Relaxed structures: Ba2SrPt3Sb3

In Ba2SrPt3Sb3, one Sb atom in 12 was replaced by Cd, Sn or Bi. All runs used one cell of 36 atoms, in which the atoms and the lattice relaxed.

Cd substituting for Sb in Ba2SrPt3Sb3 (R32), 1 in 12, relaxed in PBEsol:
36
Lattice="-9.0785 0 4.667 -4.5528 -7.8705 -4.6925 4.5528 -7.8705 4.6925" pbc="T T T"
Pt -4.514 -5.258 -2.356
Sb -4.57 -10.486 -2.263
Pt -6.832 -9.166 -2.338
Pt -2.264 -9.193 -2.312
Sb -2.27 -6.583 -2.335
Sb -6.77 -6.55 -2.348
Ba -2.265 -11.823 0.014
Ba -9.089 -7.876 -0.023
Ba -4.537 -7.852 0.031
Sr 0 -7.866 0
Sr -6.764 -3.953 -0.026
Ba -2.231 -3.903 -0.017
Sr 0 -0.032 0
Pt -4.539 -13.207 2.334
Sb -9.079 -10.514 2.329
Cd -4.539 -10.515 2.334
Sb 0 -10.514 2.338
Pt -6.871 -9.132 2.307
Sb -6.817 -6.514 2.339
Sb -2.261 -6.514 2.328
Pt -9.088 -5.251 2.3
Pt -4.539 -5.233 2.334
Sb -4.539 -2.637 2.334
Pt -2.208 -9.132 2.36
Pt 0.009 -5.251 2.367
Ba -4.542 -7.852 4.636
Ba -6.813 -11.823 4.653
Ba 0.011 -7.876 4.69
Sr -2.315 -3.953 4.693
Ba -6.848 -3.903 4.685
Sb -4.509 -10.486 6.93
Pt -6.815 -9.193 6.979
Pt -2.247 -9.166 7.005
Sb -6.809 -6.583 7.003
Sb -2.308 -6.55 7.015
Pt -4.565 -5.258 7.023

Cd substituting for Sb in Ba2SrPt3Sb3 (R32), 1 in 12, relaxed in r2SCAN:
36
Lattice="-9.13 0 4.7788 -4.5808 -7.9136 -4.8091 4.5808 -7.9136 4.8091" pbc="T T T"
Pt -6.874 -9.208 -2.406
Pt -2.273 -9.25 -2.374
Sb -6.808 -6.579 -2.404
Pt -4.536 -5.288 -2.414
Sb -4.6 -10.541 -2.316
Ba -2.274 -11.891 0.004
Ba -9.145 -7.921 -0.03
Ba -4.562 -7.89 0.028
Sr 0 -7.907 0
Sr -6.792 -3.978 -0.014
Ba -2.243 -3.925 -0.021
Sr 0 -0.029 0
Pt -4.565 -13.283 2.389
Sb -9.124 -10.572 2.38
Cd -4.565 -10.576 2.389
Sb -0.006 -10.572 2.399
Pt -6.91 -9.18 2.363
Pt -2.22 -9.18 2.415
Sb -11.41 -6.625 2.383
Sb 2.28 -6.625 2.396
Sb -6.859 -6.549 2.393
Sb -2.271 -6.549 2.386
Pt -9.139 -5.279 2.36
Pt -4.565 -5.266 2.389
Pt 0.009 -5.279 2.419
Sb -4.565 -2.652 2.389
Ba -6.856 -11.891 4.775
Ba -4.568 -7.89 4.751
Ba 0.015 -7.921 4.809
Sr -2.339 -3.978 4.793
Ba -6.887 -3.925 4.8
Sb -4.53 -10.541 7.095
Pt -6.857 -9.25 7.153
Pt -2.256 -9.208 7.185
Sb -2.322 -6.579 7.183
Pt -4.594 -5.288 7.193

Sn substituting for Sb in Ba2SrPt3Sb3 (R32), 1 in 12, relaxed in PBEsol:
36
Lattice="-9.0677 0 4.7097 -4.5406 -7.8497 -4.7226 4.5406 -7.8497 4.7226" pbc="T T T"
Pt -2.276 -9.175 -2.365
Pt -4.517 -5.232 -2.363
Sb -4.564 -10.465 -2.245
Ba -2.223 -11.792 -0.01
Ba -9.073 -7.845 -0.021
Ba -4.541 -7.802 0.01
Sr 0 -7.843 0
Sr -6.753 -3.955 -0.01
Ba -2.236 -3.906 -0.015
Sr 0 -0.025 0
Sb -9.051 -10.455 2.334
Sb -2.253 -6.532 2.349
Pt 0.008 -5.236 2.349
Pt -2.272 -1.298 2.341
Sb -6.822 -14.374 2.357
Sb -2.246 -14.374 2.353
Pt -4.534 -13.08 2.355
Sn -4.534 -10.484 2.355
Sb -0.017 -10.455 2.375
Pt -6.782 -9.162 2.352
Pt -2.285 -9.162 2.357
Sb -11.334 -6.568 2.35
Sb 2.267 -6.568 2.359
Sb -6.815 -6.532 2.361
Pt -9.075 -5.236 2.36
Pt -4.534 -5.23 2.355
Sb -4.534 -2.631 2.355
Pt -6.795 -1.298 2.368
Ba -6.845 -11.792 4.72
Ba -4.526 -7.802 4.699
Ba 0.005 -7.845 4.731
Sr -2.315 -3.955 4.72
Ba -6.832 -3.906 4.725
Sb -4.503 -10.465 6.955
Pt -6.791 -9.175 7.074
Pt -4.55 -5.232 7.073

Sn substituting for Sb in Ba2SrPt3Sb3 (R32), 1 in 12, relaxed in r2SCAN:
36
Lattice="-9.113 0 4.8304 -4.5615 -7.8939 -4.8402 4.5615 -7.8939 4.8402" pbc="T T T"
Pt -2.286 -9.232 -2.426
Pt -4.534 -5.262 -2.422
Sb -4.59 -10.524 -2.316
Ba -2.235 -11.862 -0.019
Ba -9.12 -7.892 -0.021
Sr 0 -7.884 0
Ba -4.561 -7.846 0.008
Sr -6.782 -3.976 -0.002
Ba -2.253 -3.932 -0.018
Sr 0 -0.022 0
Sb -6.855 -14.447 2.413
Sb -2.258 -14.447 2.418
Pt -4.556 -13.142 2.415
Sb -9.088 -10.512 2.401
Sn -4.556 -10.545 2.415
Sb -0.025 -10.512 2.429
Pt -6.803 -9.218 2.41
Pt -2.31 -9.218 2.42
Pt 2.286 -9.232 2.426
Sb -11.387 -6.611 2.412
Sb -6.849 -6.572 2.419
Sb -2.264 -6.572 2.411
Sb 2.274 -6.611 2.418
Pt -9.118 -5.265 2.425
Pt -4.556 -5.257 2.415
Pt 0.005 -5.265 2.405
Sb -4.556 -2.645 2.415
Pt -6.828 -1.298 2.434
Pt -2.285 -1.298 2.397
Ba -6.878 -11.862 4.849
Ba -4.552 -7.846 4.822
Sr -2.331 -3.976 4.832
Ba -6.86 -3.932 4.848
Ba 0.007 -7.892 4.851
Sb -4.523 -10.524 7.147
Pt -4.579 -5.262 7.253

Bi substituting for Sb in Ba2SrPt3Sb3 (R32), 1 in 12, relaxed in PBEsol:
36
Lattice="-9.0793 0 4.7233 -4.5417 -7.8679 -4.7272 4.5417 -7.8679 4.7272" pbc="T T T"
Pt -2.276 -9.186 -2.359
Sb -6.772 -6.563 -2.368
Pt -4.526 -5.246 -2.362
Sb -4.556 -10.479 -2.34
Ba -2.256 -11.82 -0.013
Ba -9.076 -7.867 -0.012
Ba -4.532 -7.851 0.013
Sr 0 -7.873 0
Sr -6.784 -3.941 0.008
Ba -2.257 -3.924 -0.013
Sr 0 -0.013 0
Pt -4.54 -13.22 2.362
Sb -9.082 -10.494 2.358
Bi -4.54 -10.515 2.362
Sb 0.003 -10.494 2.365
Pt -6.884 -9.121 2.371
Pt -2.196 -9.121 2.352
Sb -11.347 -6.579 2.362
Sb 2.268 -6.579 2.362
Sb -6.828 -6.517 2.361
Sb -2.251 -6.517 2.362
Pt -9.094 -5.232 2.356
Pt -4.54 -5.242 2.362
Pt 0.015 -5.232 2.367
Sb -4.54 -2.637 2.362
Pt -6.806 -1.316 2.356
Pt -2.273 -1.316 2.367
Ba -6.823 -11.82 4.737
Ba -4.547 -7.851 4.71
Ba -0.003 -7.867 4.735
Ba -6.823 -3.924 4.736
Sr -2.295 -3.941 4.716
Sb -4.523 -10.479 7.064
Pt -6.803 -9.186 7.082
Sb -2.308 -6.563 7.091
Pt -4.553 -5.246 7.085

Bi substituting for Sb in Ba2SrPt3Sb3 (R32), 1 in 12, relaxed in r2SCAN:
36
Lattice="-9.128 0 4.8395 -4.5655 -7.9122 -4.8425 4.5655 -7.9122 4.8425" pbc="T T T"
Sb -4.581 -10.536 -2.412
Pt -6.851 -9.233 -2.416
Pt -2.285 -9.239 -2.417
Sb -6.805 -6.598 -2.422
Sb -2.28 -6.617 -2.416
Pt -4.55 -5.275 -2.42
Ba -2.274 -11.884 -0.017
Ba -9.128 -7.913 -0.012
Ba -4.556 -7.902 0.015
Sr 0 -7.918 0
Sr -6.825 -3.96 0.013
Ba -2.273 -3.949 -0.014
Sr 0 -0.008 0
Pt -4.564 -13.302 2.42
Sb -9.128 -10.555 2.417
Bi -4.564 -10.578 2.42
Sb 0 -10.555 2.422
Pt -6.925 -9.168 2.432
Pt -2.203 -9.168 2.407
Sb -6.865 -6.551 2.416
Sb -2.263 -6.551 2.424
Pt -9.142 -5.26 2.414
Pt -4.564 -5.272 2.42
Pt 0.014 -5.26 2.425
Sb -4.564 -2.654 2.42
Ba -4.572 -7.902 4.824
Sr -2.303 -3.96 4.827
Ba -6.854 -11.884 4.856
Ba 0 -7.913 4.852
Ba -6.855 -3.949 4.854
Sb -4.547 -10.536 7.252
Pt -6.843 -9.239 7.256
Pt -2.277 -9.233 7.256
Sb -6.848 -6.617 7.256
Sb -2.323 -6.598 7.261
Pt -4.578 -5.275 7.26
